Relaxed structures: Ni3Ge

Biaxial strain was applied to Ni3Ge in the (111) plane. Positive strain is tensile. The atoms and the rest of the lattice relaxed, so that the only stress is the imposed one.

Ni3Ge (Pm-3m), relaxed in MS-PBEl (VASP):
{"group": "Pm-3m", "cell": {"a": 3.529}, "sites": [["Ge", "1a", 0, 0, 0], ["Ni", "3c", 0, 0.5, 0.5]]}

Ni3Ge (Pm-3m), -1.5% biaxial strain in the (111) plane, relaxed in r2SCAN (our DFT code):
{"group": "R-3m", "cell": {"a": 4.921, "c": 6.186}, "sites": [["Ge", "3a", 0, 0, 0], ["Ni", "9e", 0, 0.5, 0]]}

Ni3Ge (Pm-3m), -1.5% biaxial strain in the (111) plane, relaxed in PBEsol (VASP):
{"group": "R-3m", "cell": {"a": 4.912, "c": 6.174}, "sites": [["Ge", "3a", 0, 0, 0], ["Ni", "9e", 0, 0.5, 0]]}

Ni3Ge (Pm-3m), -1.5% biaxial strain in the (111) plane, relaxed in MS-PBEl (VASP):
{"group": "R-3m", "cell": {"a": 4.915, "c": 6.181}, "sites": [["Ge", "3a", 0, 0, 0], ["Ni", "9e", 0, 0.5, 0]]}

Ni3Ge (Pm-3m), -1.5% biaxial strain in the (111) plane, relaxed in HSE06 (our DFT code):
{"group": "R-3m", "cell": {"a": 4.916, "c": 6.182}, "sites": [["Ge", "3a", 0, 0, 0], ["Ni", "9e", 0, 0.5, 0]]}

Ni3Ge (Pm-3m), -1.5% biaxial strain in the (111) plane, relaxed in LDA (SIESTA):
{"group": "R-3m", "cell": {"a": 4.864, "c": 6.117}, "sites": [["Ge", "3a", 0, 0, 0], ["Ni", "9e", 0, 0.5, 0]]}

Ni3Ge (Pm-3m), -3% biaxial strain in the (111) plane, relaxed in r2SCAN (our DFT code):
{"group": "R-3m", "cell": {"a": 4.846, "c": 6.255}, "sites": [["Ge", "3a", 0, 0, 0], ["Ni", "9e", 0, 0.5, 0]]}

Ni3Ge (Pm-3m), -3% biaxial strain in the (111) plane, relaxed in PBEsol (VASP):
{"group": "R-3m", "cell": {"a": 4.837, "c": 6.244}, "sites": [["Ge", "3a", 0, 0, 0], ["Ni", "9e", 0, 0.5, 0]]}

Ni3Ge (Pm-3m), -3% biaxial strain in the (111) plane, relaxed in MS-PBEl (VASP):
{"group": "R-3m", "cell": {"a": 4.84, "c": 6.251}, "sites": [["Ge", "3a", 0, 0, 0], ["Ni", "9e", 0, 0.5, 0]]}

Ni3Ge (Pm-3m), -3% biaxial strain in the (111) plane, relaxed in HSE06 (our DFT code):
{"group": "R-3m", "cell": {"a": 4.841, "c": 6.26}, "sites": [["Ge", "3a", 0, 0, 0], ["Ni", "9e", 0, 0.5, 0]]}

Ni3Ge (Pm-3m), -3% biaxial strain in the (111) plane, relaxed in LDA (SIESTA):
{"group": "R-3m", "cell": {"a": 4.79, "c": 6.184}, "sites": [["Ge", "3a", 0, 0, 0], ["Ni", "9e", 0, 0.5, 0]]}

Ni3Ge (Pm-3m), -4.5% biaxial strain in the (111) plane, relaxed in r2SCAN (our DFT code):
{"group": "R-3m", "cell": {"a": 4.771, "c": 6.329}, "sites": [["Ge", "3a", 0, 0, 0], ["Ni", "9e", 0, 0.5, 0]]}

Ni3Ge (Pm-3m), -4.5% biaxial strain in the (111) plane, relaxed in PBEsol (VASP):
{"group": "R-3m", "cell": {"a": 4.762, "c": 6.316}, "sites": [["Ge", "3a", 0, 0, 0], ["Ni", "9e", 0, 0.5, 0]]}

Ni3Ge (Pm-3m), -4.5% biaxial strain in the (111) plane, relaxed in rVV10 (our DFT code):
{"group": "R-3m", "cell": {"a": 4.862, "c": 6.451}, "sites": [["Ge", "3a", 0, 0, 0], ["Ni", "9e", 0, 0.5, 0]]}

Ni3Ge (Pm-3m), -4.5% biaxial strain in the (111) plane, relaxed in MS-PBEl (VASP):
{"group": "R-3m", "cell": {"a": 4.766, "c": 6.325}, "sites": [["Ge", "3a", 0, 0, 0], ["Ni", "9e", 0, 0.5, 0]]}

Ni3Ge (Pm-3m), -4.5% biaxial strain in the (111) plane, relaxed in HSE06 (our DFT code):
{"group": "R-3m", "cell": {"a": 4.766, "c": 6.337}, "sites": [["Ge", "3a", 0, 0, 0], ["Ni", "9e", 0, 0.5, 0]]}

Ni3Ge (Pm-3m), -4.5% biaxial strain in the (111) plane, relaxed in LDA (SIESTA):
{"group": "R-3m", "cell": {"a": 4.716, "c": 6.25}, "sites": [["Ge", "3a", 0, 0, 0], ["Ni", "9e", 0, 0.5, 0]]}

Ni3Ge (Pm-3m), -4.5% biaxial strain in the (111) plane, other dimensions held, relaxed in r2SCAN (our DFT code):
{"group": "R-3m", "cell": {"a": 4.771, "c": 6.119}, "sites": [["Ge", "3a", 0, 0, 0], ["Ni", "9e", 0, 0.5, 0]]}

Ni3Ge (Pm-3m), -4.5% biaxial strain in the (111) plane, other dimensions held, relaxed in PBEsol (VASP):
{"group": "R-3m", "cell": {"a": 4.762, "c": 6.107}, "sites": [["Ge", "3a", 0, 0, 0], ["Ni", "9e", 0, 0.5, 0]]}

Ni3Ge (Pm-3m), -4.5% biaxial strain in the (111) plane, other dimensions held, relaxed in MS-PBEl (VASP):
{"group": "R-3m", "cell": {"a": 4.766, "c": 6.112}, "sites": [["Ge", "3a", 0, 0, 0], ["Ni", "9e", 0, 0.5, 0]]}

Ni3Ge (Pm-3m), -4.5% biaxial strain in the (111) plane, other dimensions held, relaxed in HSE06 (our DFT code):
{"group": "R-3m", "cell": {"a": 4.766, "c": 6.112}, "sites": [["Ge", "3a", 0, 0, 0], ["Ni", "9e", 0, 0.5, 0]]}

Ni3Ge (Pm-3m), -4.5% biaxial strain in the (111) plane, other dimensions held, relaxed in LDA (SIESTA):
{"group": "R-3m", "cell": {"a": 4.716, "c": 6.048}, "sites": [["Ge", "3a", 0, 0, 0], ["Ni", "9e", 0, 0.5, 0]]}
